Ca2CdZnSe4 (Pmm2)

Ca2CdZnSe4 was built from Mg2CdZnSe4 (I-42m) by replacing Mg by Ca, then rearranging the Zn and Cd atoms into a pattern of space group Pmm2.

How was it computed?
HSE06: hybrid DFT (VASP), gave the structure
r2SCAN: meta-GGA DFT (VASP), relaxed for itself
PET-MAD-S 1.6+D3(BJ): machine-learned potential, relaxed for itself

Computing times, on virtual CPUs of a shared AMD EPYC server
Method | k-points | One run
HSE06 (VASP) | 4×2×3 | not given
r2SCAN (VASP) | 6×3×4 | not given
GLLB-SC (GPAW) | 6×3×4 | 4.8 min on 2 CPUs
SCAN0 (VASP) | 3×2×2 | not given
PET-MAD-S 1.6+D3(BJ) | n/a | under 1 s on 1 CPU
One run is the wall time to compute the 8-atom cell from scratch, at fixed geometry with those k-points, plus any analysis of its bands, orbitals and charges, which differs between methods. Semilocal runs correct the energies, forces and stresses of HSE06 (VASP) for a coarse k-mesh, and a single run's time leaves them out.

The HSE06 k-mesh is coarse, which can put its gap about 0.05 eV off.

Where are the atoms?
The crystal is orthorhombic (Pmm2). Its primitive cell in extended XYZ format, in Å:
8
Lattice="-3.0912 -3.0912 0 -6.2114 6.2114 0 0 0 -6.3549" pbc="T T T"
Ca -6.256 3.165 -3.181
Ca -3.047 -0.044 -3.181
Zn 0 0 -0.008
Cd -3.106 3.106 -0.008
Se -4.738 4.738 -1.399
Se -1.473 1.473 -1.399
Se -1.546 -1.546 -5.053
Se -4.651 1.56 -4.834

What does the calculation predict?
Property | Method and value
Band gap (eV) | HSE06 gives 2.51, r2SCAN gives 1.99
Formation energy (eV/atom) | HSE06 gives −1.319, r2SCAN gives −1.344, PET-MAD-S 1.6+D3(BJ) gives −1.346
Volume per atom (Å³) | HSE06 gives 30.51, r2SCAN gives 30.29, PET-MAD-S 1.6+D3(BJ) gives 29.70
Bulk modulus (GPa) | PET-MAD-S 1.6+D3(BJ) gives 45

In HSE06 the gap is indirect; the conduction edge is mainly Se s, Cd s and Zn s. SCAN0 typically makes a semiconductor's gap 0.7 eV too wide. The hybrid SCAN0 in the program VASP disagrees on the band gap, giving 3.40 eV. Local-orbital LDA in the program PySCF disagrees on the band gap, giving 1.31 eV.

What is known of its stability?
At 0 K, PET-MAD-S 1.6+D3(BJ) finds no imaginary vibration in a supercell of 32 atoms.